Relaxed structures: SiC

Biaxial strain was applied to SiC in the (0001) plane. Positive strain is tensile. The atoms and the rest of the lattice relaxed, so that the only stress is the imposed one.

SiC (P63mc), -0.75% biaxial strain in the (0001) plane, relaxed in PBE (ABINIT):
{"group": "P6_3mc", "cell": {"a": 3.067, "c": 5.078}, "sites": [["C", "2b", "1/3", "2/3", 0.8749], ["Si", "2b", "1/3", "2/3", 0.5001]]}

SiC (P63mc), +0.75% biaxial strain in the (0001) plane, relaxed in PBE (ABINIT):
{"group": "P6_3mc", "cell": {"a": 3.113, "c": 5.064}, "sites": [["C", "2b", "1/3", "2/3", 0.8758], ["Si", "2b", "1/3", "2/3", 0.4992]]}
